Relaxed structures: InGaAl2Se6

The amount of Ge in InGaAl2Se6 was varied, by putting it in place of one Al atom (4-fold site) in cells of 30 and 20 atoms. In each cell the atoms and the lattice relaxed.

InGaAl2Se6 (Cm), relaxed in r2SCAN (VASP):
{"group": "Cm", "cell": {"a": 16.833, "b": 3.804, "c": 10.767, "beta": 124.61}, "sites": [["Al", "2a", 0.0991, 0, 0.7788], ["Al", "2a", 0.3475, 0, 0.693], ["Ga", "2a", 0.1333, 0.5, 0.4618], ["In", "2a", 0.3605, 0.5, 0.0702], ["Se", "2a", 0.1713, 0, 0.6341], ["Se", "2a", 0.2313, 0, 0.032], ["Se", "2a", 0.2821, 0.5, 0.4866], ["Se", "2a", 0.4123, 0.5, 0.8834], ["Se", "2a", 0.4662, 0, 0.281], ["Se", "2a", 0.4965, 0, 0.6791]]}

Ge substituting for Al (4-fold site) in InGaAl2Se6 (Cm), 16.7% Ge, relaxed in r2SCAN (VASP):
30
Lattice="8.1838 -5.7375 -1.9087 8.1838 5.7375 -1.9087 -3.8383 0 10.014" pbc="T T T"
Al 13.901 0.026 -1.222
Se 9.17 -1.911 -1.065
Se 9.171 1.913 -1.056
Se 12.152 -0.004 0.507
Al 9.5 -3.825 0.588
Al 9.507 -0.015 0.59
Ge 5.811 1.912 0.588
Al 9.507 3.84 0.59
Al 5.718 -1.938 0.687
Se 0.987 -0.002 0.844
Se 7.011 -3.825 1.319
Se 7.061 -0.11 1.383
Se 7.061 3.935 1.383
Se 3.968 -1.909 2.416
Se 9.799 -1.928 2.406
Se 3.983 1.913 2.38
Se 9.732 1.912 2.394
Ga 3.889 -3.825 3.987
Ga 3.961 0.015 3.976
Ga 3.961 3.81 3.976
Se 1.616 0.015 4.315
Se 6.001 0.021 5.145
Se 6.001 3.804 5.145
Se 5.891 -3.825 5.199
In 6.854 -1.894 6.842
Se 8.872 -0.007 6.773
In 6.913 1.912 6.876
Se 0.585 1.912 8.553
Se 0.688 -1.906 8.681
In -1.33 -0.019 8.751

Ge substituting for Al (4-fold site) in InGaAl2Se6 (Cm), 16.7% Ge, relaxed in LDA (VASP):
30
Lattice="7.9716 -5.6569 -1.7351 7.9716 5.6569 -1.7351 -3.6161 0 9.6288" pbc="T T T"
Al 13.601 0.028 -1.075
Se 8.896 -1.881 -0.891
Se 8.883 1.886 -0.857
Ge 5.799 1.886 0.528
Se 11.841 0.003 0.639
Al 9.285 -3.771 0.74
Al 5.63 -1.913 0.66
Se 0.924 -0.005 0.844
Al 9.278 -0.019 0.773
Al 9.278 3.791 0.773
Se 6.855 -3.771 1.465
Se 6.886 -0.109 1.541
Se 6.886 3.88 1.541
Se 3.92 1.886 2.294
Se 3.869 -1.889 2.374
Se 9.552 -1.913 2.568
Se 9.478 1.886 2.58
Ga 3.908 0.029 3.908
Ga 3.908 3.743 3.908
Ga 3.832 -3.771 3.962
Se 1.58 0.028 4.303
Se 5.907 -3.771 5.04
Se 5.983 0.022 4.997
Se 5.983 3.75 4.997
Se 8.817 0.001 6.53
In 6.823 -1.868 6.685
In 6.848 1.886 6.717
Se 0.757 1.886 8.149
Se 0.845 -1.887 8.265
In -1.148 -0.018 8.42

Ge substituting for Al (4-fold site) in InGaAl2Se6 (Cm), 16.7% Ge, relaxed in PBE (CP2K):
30
Lattice="8.2967 -5.7902 -2.0187 8.2967 5.7902 -2.0187 -3.9636 0 10.2809" pbc="T T T"
Al 14.08 0.022 -1.344
Se 9.23 -1.929 -1.169
Se 9.246 1.93 -1.171
Se 12.297 -0.016 0.403
Al 9.611 -3.86 0.499
Al 9.626 -0.011 0.49
Al 9.626 3.871 0.49
Ge 5.836 1.93 0.605
Al 5.783 -1.952 0.675
Se 0.933 -0.001 0.849
Se 7.095 -3.86 1.326
Se 7.159 -0.106 1.375
Se 7.159 3.966 1.375
Se 9.898 -1.933 2.331
Se 9.862 1.93 2.304
Se 4.001 -1.915 2.422
Se 3.985 1.93 2.43
Ga 3.948 -3.86 4.011
Ga 3.99 0.006 4.049
Ga 3.99 3.854 4.049
Se 1.601 0.003 4.35
Se 6.079 0.019 5.21
Se 6.079 3.841 5.21
Se 5.985 -3.86 5.251
Se 8.913 -0.011 6.896
In 6.845 -1.911 6.994
In 6.921 1.93 7.024
Se 0.505 1.93 8.791
Se 0.617 -1.919 8.915
In -1.451 -0.019 9.012

Ge substituting for Al (4-fold site) in InGaAl2Se6 (Cm), 25% Ge, relaxed in r2SCAN (VASP):
20
Lattice="0.0045 -7.6777 -0.0083 8.1816 1.9128 -1.8913 4.3617 1.9257 8.1167" pbc="T T T"
Ge 5.829 -5.777 0.64
Al 9.506 -3.831 0.602
Al 9.516 -0.024 0.608
Al 5.704 -1.922 0.668
Se 1.005 -3.834 0.834
Se 0.965 -0.004 0.87
Se 7.052 -3.73 1.385
Se 7.067 -0.137 1.406
Se 3.983 -5.756 2.399
Se 3.975 -1.91 2.414
Se 9.792 -1.931 2.413
Se 9.779 1.913 2.419
Ga 3.958 -3.841 3.984
Ga 3.943 0.009 3.979
Se 5.981 -3.83 5.181
Se 5.978 0.01 5.16
Se 8.811 -3.84 6.721
Se 8.876 0.022 6.765
In 6.901 -1.896 6.855
In 6.854 1.916 6.869

Ge substituting for Al (4-fold site) in InGaAl2Se6 (Cm), 25% Ge, relaxed in LDA (VASP):
20
Lattice="0.0056 -7.5703 -0.006 7.9394 1.885 -1.6986 4.3769 1.8959 7.9121" pbc="T T T"
Ge 5.804 -5.695 0.59
Al 5.597 -1.898 0.638
Al 9.262 -3.777 0.801
Al 9.253 -0.028 0.816
Se 0.942 -3.782 0.85
Se 0.89 -0.005 0.894
Se 6.859 -3.67 1.556
Se 6.864 -0.144 1.581
Se 3.916 -5.676 2.334
Se 3.867 -1.883 2.38
Se 9.512 -1.915 2.617
Se 9.496 1.896 2.613
Ga 3.906 -3.8 3.94
Ga 3.883 0.024 3.929
Se 5.981 -3.778 5.038
Se 5.951 0.006 5.031
Se 8.756 -3.797 6.509
Se 8.818 0.021 6.522
In 6.862 -1.875 6.712
In 6.799 1.885 6.723

Ge substituting for Al (4-fold site) in InGaAl2Se6 (Cm), 25% Ge, relaxed in PBE (CP2K):
20
Lattice="0.0041 -7.7514 -0.0057 8.2983 1.9323 -1.9943 4.356 1.9414 8.2608" pbc="T T T"
Ge 5.877 -5.835 0.636
Al 5.77 -1.942 0.671
Se 0.964 -3.87 0.835
Se 0.931 -0.007 0.87
Se 7.152 -3.77 1.382
Se 7.169 -0.136 1.396
Se 9.895 -1.943 2.34
Se 9.889 1.93 2.349
Se 3.992 -5.808 2.423
Se 4.014 -1.925 2.443
Al 1.328 -5.8 2.505
Al 1.351 -1.955 2.508
Ga 3.987 -3.885 4.049
Ga 3.973 0.025 4.041
Se 6.064 -3.871 5.24
Se 6.065 0.01 5.21
Se 8.86 -3.884 6.818
Se 8.928 0.014 6.887
In 6.911 -1.919 6.993
In 6.866 1.928 7.001
